Relaxed structures: Li2NbBiO6

In Li2NbBiO6, one Nb atom in 4 was replaced by Ti or W. All runs used one cell of 40 atoms, in which the atoms and the lattice relaxed.

Ti substituting for Nb in Li2NbBiO6 (R-3), 1 in 4, relaxed in PBE (VASP):
{"group": "R-3", "cell": {"a": 10.51, "c": 14.453}, "sites": [["Bi", "3b", 0, 0, 0.5], ["Bi", "9d", 0, 0.5, 0.5], ["Li", "6c", 0, 0, 0.2833], ["Li", "18f", 0.0058, 0.5026, 0.7149], ["Nb", "9e", 0, 0.5, 0], ["O", "18f", 0.0025, 0.1838, 0.2568], ["O", "18f", 0.0042, 0.6847, 0.2556], ["O", "18f", 0.0151, 0.8469, 0.4095], ["O", "18f", 0.0196, 0.1663, 0.925], ["Ti", "3a", 0, 0, 0]]}
